Relaxed structures: PdPtNi2GeSi

A uniaxial stress strained PdPtNi2GeSi along [110]. Positive strain is tensile. Indices refer to the conventional cell of the ordered crystal (P4mm). The atoms and the rest of the lattice relaxed, so that the only stress is the imposed one.

PdPtNi2GeSi (P4mm), relaxed in SG4 (VASP):
{"group": "P4mm", "cell": {"a": 3.551, "c": 6.13}, "sites": [["Ge", "1a", 0, 0, 0.7459], ["Ni", "2c", 0, 0.5, 0.9993], ["Pd", "1b", 0.5, 0.5, 0.6205], ["Pt", "1a", 0, 0, 0.345], ["Si", "1b", 0.5, 0.5, 0.237]]}

PdPtNi2GeSi (P4mm), relaxed in rVV10 (VASP):
{"group": "P4mm", "cell": {"a": 3.641, "c": 6.246}, "sites": [["Ge", "1a", 0, 0, 0.747], ["Ni", "2c", 0, 0.5, 0.0008], ["Pd", "1b", 0.5, 0.5, 0.6187], ["Pt", "1a", 0, 0, 0.3444], ["Si", "1b", 0.5, 0.5, 0.2352]]}

PdPtNi2GeSi (P4mm), -0.8% uniaxial strain along [110], relaxed in r2SCAN (our DFT code):
{"group": "Cmm2", "cell": {"a": 5.016, "b": 5.067, "c": 6.14}, "sites": [["Ge", "2a", 0, 0, 0.2527], ["Ni", "4c", 0.25, 0.25, 0.0002], ["Pd", "2b", 0, 0.5, 0.381], ["Pt", "2a", 0, 0, 0.6546], ["Si", "2b", 0, 0.5, 0.7643]]}

PdPtNi2GeSi (P4mm), -0.8% uniaxial strain along [110], relaxed in PBEsol (our DFT code):
{"group": "Cmm2", "cell": {"a": 4.988, "b": 5.037, "c": 6.136}, "sites": [["Ge", "2a", 0, 0, 0.2537], ["Ni", "4c", 0.25, 0.25, 0.0007], ["Pd", "2b", 0, 0.5, 0.3801], ["Pt", "2a", 0, 0, 0.6545], ["Si", "2b", 0, 0.5, 0.7634]]}

PdPtNi2GeSi (P4mm), -0.8% uniaxial strain along [110], relaxed in SG4 (VASP):
{"group": "Cmm2", "cell": {"a": 4.982, "b": 5.029, "c": 6.147}, "sites": [["Ge", "2a", 0, 0, 0.2542], ["Ni", "4c", 0.25, 0.25, 0.0007], ["Pd", "2b", 0, 0.5, 0.3799], ["Pt", "2a", 0, 0, 0.6546], ["Si", "2b", 0, 0.5, 0.7629]]}

PdPtNi2GeSi (P4mm), -0.8% uniaxial strain along [110], relaxed in r2SCAN+rVV10 (our DFT code):
{"group": "Cmm2", "cell": {"a": 4.998, "b": 5.047, "c": 6.126}, "sites": [["Ge", "2a", 0, 0, 0.2529], ["Ni", "4c", 0.25, 0.25, 0.0005], ["Pd", "2b", 0, 0.5, 0.3806], ["Pt", "2a", 0, 0, 0.6545], ["Si", "2b", 0, 0.5, 0.7641]]}

PdPtNi2GeSi (P4mm), -0.8% uniaxial strain along [110], relaxed in HSE06 (our DFT code):
{"group": "Cmm2", "cell": {"a": 4.995, "b": 5.044, "c": 6.137}, "sites": [["Ge", "2a", 0, 0, 0.2517], ["Ni", "4c", 0.25, 0.25, 0], ["Pd", "2b", 0, 0.5, 0.3826], ["Pt", "2a", 0, 0, 0.6532], ["Si", "2b", 0, 0.5, 0.7655]]}

PdPtNi2GeSi (P4mm), -1.6% uniaxial strain along [110], relaxed in r2SCAN (our DFT code):
{"group": "Cmm2", "cell": {"a": 4.975, "b": 5.076, "c": 6.157}, "sites": [["Ge", "2a", 0, 0, 0.2528], ["Ni", "4c", 0.25, 0.25, 0.0002], ["Pd", "2b", 0, 0.5, 0.3814], ["Pt", "2a", 0, 0, 0.6543], ["Si", "2b", 0, 0.5, 0.7641]]}

PdPtNi2GeSi (P4mm), -1.6% uniaxial strain along [110], relaxed in PBEsol (our DFT code):
{"group": "Cmm2", "cell": {"a": 4.948, "b": 5.046, "c": 6.154}, "sites": [["Ge", "2a", 0, 0, 0.2538], ["Ni", "4c", 0.25, 0.25, 0.0007], ["Pd", "2b", 0, 0.5, 0.3806], ["Pt", "2a", 0, 0, 0.6541], ["Si", "2b", 0, 0.5, 0.7632]]}

PdPtNi2GeSi (P4mm), -1.6% uniaxial strain along [110], relaxed in SG4 (VASP):
{"group": "Cmm2", "cell": {"a": 4.942, "b": 5.038, "c": 6.164}, "sites": [["Ge", "2a", 0, 0, 0.2543], ["Ni", "4c", 0.25, 0.25, 0.0007], ["Pd", "2b", 0, 0.5, 0.3804], ["Pt", "2a", 0, 0, 0.6542], ["Si", "2b", 0, 0.5, 0.7627]]}

PdPtNi2GeSi (P4mm), -1.6% uniaxial strain along [110], relaxed in r2SCAN+rVV10 (our DFT code):
{"group": "Cmm2", "cell": {"a": 4.958, "b": 5.056, "c": 6.143}, "sites": [["Ge", "2a", 0, 0, 0.253], ["Ni", "4c", 0.25, 0.25, 0.0005], ["Pd", "2b", 0, 0.5, 0.3809], ["Pt", "2a", 0, 0, 0.6542], ["Si", "2b", 0, 0.5, 0.7639]]}

PdPtNi2GeSi (P4mm), -1.6% uniaxial strain along [110], relaxed in HSE06 (our DFT code):
{"group": "Cmm2", "cell": {"a": 4.955, "b": 5.052, "c": 6.154}, "sites": [["Ge", "2a", 0, 0, 0.2518], ["Ni", "4c", 0.25, 0.25, 0], ["Pd", "2b", 0, 0.5, 0.3829], ["Pt", "2a", 0, 0, 0.653], ["Si", "2b", 0, 0.5, 0.7653]]}

PdPtNi2GeSi (P4mm), -2.4% uniaxial strain along [110], relaxed in r2SCAN (our DFT code):
{"group": "Cmm2", "cell": {"a": 4.935, "b": 5.086, "c": 6.175}, "sites": [["Ge", "2a", 0, 0, 0.2529], ["Ni", "4c", 0.25, 0.25, 0.0002], ["Pd", "2b", 0, 0.5, 0.3817], ["Pt", "2a", 0, 0, 0.6541], ["Si", "2b", 0, 0.5, 0.764]]}

PdPtNi2GeSi (P4mm), -2.4% uniaxial strain along [110], relaxed in PBEsol (our DFT code):
{"group": "Cmm2", "cell": {"a": 4.908, "b": 5.055, "c": 6.172}, "sites": [["Ge", "2a", 0, 0, 0.2539], ["Ni", "4c", 0.25, 0.25, 0.0007], ["Pd", "2b", 0, 0.5, 0.381], ["Pt", "2a", 0, 0, 0.6537], ["Si", "2b", 0, 0.5, 0.7631]]}

PdPtNi2GeSi (P4mm), -2.4% uniaxial strain along [110], relaxed in SG4 (VASP):
{"group": "Cmm2", "cell": {"a": 4.902, "b": 5.046, "c": 6.183}, "sites": [["Ge", "2a", 0, 0, 0.2543], ["Ni", "4c", 0.25, 0.25, 0.0007], ["Pd", "2b", 0, 0.5, 0.3809], ["Pt", "2a", 0, 0, 0.6538], ["Si", "2b", 0, 0.5, 0.7626]]}

PdPtNi2GeSi (P4mm), -2.4% uniaxial strain along [110], relaxed in rVV10 (VASP):
{"group": "Cmm2", "cell": {"a": 5.026, "b": 5.181, "c": 6.299}, "sites": [["Ge", "2a", 0, 0, 0.2532], ["Ni", "4c", 0.25, 0.25, 0.9992], ["Pd", "2b", 0, 0.5, 0.3825], ["Pt", "2a", 0, 0, 0.6548], ["Si", "2b", 0, 0.5, 0.7642]]}

PdPtNi2GeSi (P4mm), -2.4% uniaxial strain along [110], relaxed in r2SCAN+rVV10 (our DFT code):
{"group": "Cmm2", "cell": {"a": 4.917, "b": 5.065, "c": 6.161}, "sites": [["Ge", "2a", 0, 0, 0.2531], ["Ni", "4c", 0.25, 0.25, 0.0005], ["Pd", "2b", 0, 0.5, 0.3813], ["Pt", "2a", 0, 0, 0.6539], ["Si", "2b", 0, 0.5, 0.7638]]}

PdPtNi2GeSi (P4mm), -2.4% uniaxial strain along [110], relaxed in HSE06 (our DFT code):
{"group": "Cmm2", "cell": {"a": 4.915, "b": 5.061, "c": 6.172}, "sites": [["Ge", "2a", 0, 0, 0.252], ["Ni", "4c", 0.25, 0.25, 0.0001], ["Pd", "2b", 0, 0.5, 0.3831], ["Pt", "2a", 0, 0, 0.6529], ["Si", "2b", 0, 0.5, 0.7651]]}

PdPtNi2GeSi (P4mm), -2.4% uniaxial strain along [110], other dimensions held, relaxed in r2SCAN (our DFT code):
{"group": "Cmm2", "cell": {"a": 4.935, "b": 5.056, "c": 6.124}, "sites": [["Ge", "2a", 0, 0, 0.253], ["Ni", "4c", 0.25, 0.25, 0.0006], ["Pd", "2b", 0, 0.5, 0.3807], ["Pt", "2a", 0, 0, 0.6543], ["Si", "2b", 0, 0.5, 0.764]]}

PdPtNi2GeSi (P4mm), -2.4% uniaxial strain along [110], other dimensions held, relaxed in PBEsol (our DFT code):
{"group": "Cmm2", "cell": {"a": 4.908, "b": 5.028, "c": 6.12}, "sites": [["Ge", "2a", 0, 0, 0.2539], ["Ni", "4c", 0.25, 0.25, 0.001], ["Pd", "2b", 0, 0.5, 0.38], ["Pt", "2a", 0, 0, 0.654], ["Si", "2b", 0, 0.5, 0.7631]]}

PdPtNi2GeSi (P4mm), -2.4% uniaxial strain along [110], other dimensions held, relaxed in SG4 (VASP):
{"group": "Cmm2", "cell": {"a": 4.902, "b": 5.022, "c": 6.129}, "sites": [["Ge", "2a", 0, 0, 0.2544], ["Ni", "4c", 0.25, 0.25, 0.001], ["Pd", "2b", 0, 0.5, 0.3799], ["Pt", "2a", 0, 0, 0.6542], ["Si", "2b", 0, 0.5, 0.7627]]}

PdPtNi2GeSi (P4mm), -2.4% uniaxial strain along [110], other dimensions held, relaxed in r2SCAN+rVV10 (our DFT code):
{"group": "Cmm2", "cell": {"a": 4.917, "b": 5.038, "c": 6.109}, "sites": [["Ge", "2a", 0, 0, 0.2532], ["Ni", "4c", 0.25, 0.25, 0.0008], ["Pd", "2b", 0, 0.5, 0.3803], ["Pt", "2a", 0, 0, 0.6541], ["Si", "2b", 0, 0.5, 0.7638]]}

PdPtNi2GeSi (P4mm), -2.4% uniaxial strain along [110], other dimensions held, relaxed in HSE06 (our DFT code):
{"group": "Cmm2", "cell": {"a": 4.915, "b": 5.035, "c": 6.12}, "sites": [["Ge", "2a", 0, 0, 0.252], ["Ni", "4c", 0.25, 0.25, 0.0004], ["Pd", "2b", 0, 0.5, 0.3822], ["Pt", "2a", 0, 0, 0.653], ["Si", "2b", 0, 0.5, 0.7652]]}
